Relaxed structures: Pt5In

Films of Pt5In with (010) faces were cut to different thicknesses. Each has the bulk's composition, and bare surfaces. The in-plane lattice was held at the bulk's, and all atoms relaxed.

The (010) surface of Pt5In (Cmmm), 6.0 Å film, relaxed in r2SCAN:
6
Lattice="3.9616 0 0 0 4.0217 0 0 0 17.0442" pbc="T T F"
Pt 0 0 6.596
Pt 1.981 2.011 6.601
In 1.981 0 8.522
Pt 0 2.011 8.522
Pt 0 0 10.448
Pt 1.981 2.011 10.443

The (010) surface of Pt5In (Cmmm), 6.0 Å film, relaxed in PBEsol:
6
Lattice="3.9448 0 0 0 3.993 0 0 0 17.0442" pbc="T T F"
Pt 0 0 6.603
Pt 1.972 1.997 6.606
In 1.972 0 8.522
Pt 0 1.997 8.522
Pt 0 0 10.441
Pt 1.972 1.997 10.438

The (010) surface of Pt5In (Cmmm), 11.9 Å film, relaxed in r2SCAN:
12
Lattice="3.9616 0 0 0 4.0217 0 0 0 22.9957" pbc="T T F"
Pt 0 0 6.56
Pt 1.981 2.011 6.589
In 1.981 0 8.495
Pt 0 2.011 8.509
Pt 0 0 10.546
Pt 1.981 2.011 10.466
Pt 0 2.011 12.45
Pt 1.981 0 12.53
Pt 0 0 14.487
In 1.981 2.011 14.501
Pt 1.981 0 16.407
Pt 0 2.011 16.436

The (010) surface of Pt5In (Cmmm), 11.9 Å film, relaxed in PBEsol:
12
Lattice="3.9448 0 0 0 3.993 0 0 0 22.9957" pbc="T T F"
Pt 0 0 6.586
Pt 1.972 1.997 6.612
In 1.972 0 8.511
Pt 0 1.997 8.525
Pt 0 0 10.55
Pt 1.972 1.997 10.481
Pt 0 1.997 12.446
Pt 1.972 0 12.515
Pt 0 0 14.471
In 1.972 1.997 14.485
Pt 1.972 0 16.384
Pt 0 1.997 16.41

The (010) surface of Pt5In (Cmmm), 17.9 Å film, relaxed in r2SCAN:
18
Lattice="3.9616 0 0 0 4.0217 0 0 0 28.9472" pbc="T T F"
Pt 0 0 6.54
Pt 1.981 2.011 6.568
In 1.981 0 8.473
Pt 0 2.011 8.489
Pt 1.981 2.011 10.449
Pt 0 0 10.514
Pt 0 2.011 12.427
Pt 1.981 0 12.503
Pt 0 0 14.474
In 1.981 2.011 14.474
Pt 1.981 0 16.445
Pt 0 2.011 16.52
Pt 0 0 18.433
Pt 1.981 2.011 18.498
In 1.981 0 20.474
Pt 0 2.011 20.458
Pt 0 0 22.407
Pt 1.981 2.011 22.379

The (010) surface of Pt5In (Cmmm), 17.9 Å film, relaxed in PBEsol:
18
Lattice="3.9448 0 0 0 3.993 0 0 0 28.9472" pbc="T T F"
Pt 0 0 6.583
Pt 1.972 1.997 6.606
In 1.972 0 8.505
Pt 0 1.997 8.521
Pt 0 0 10.534
Pt 1.972 1.997 10.48
Pt 0 1.997 12.438
Pt 1.972 0 12.503
Pt 0 0 14.474
In 1.972 1.997 14.474
Pt 1.972 0 16.444
Pt 0 1.997 16.509
Pt 0 0 18.413
Pt 1.972 1.997 18.468
In 1.972 0 20.442
Pt 0 1.997 20.426
Pt 1.972 1.997 22.341
Pt 0 0 22.364
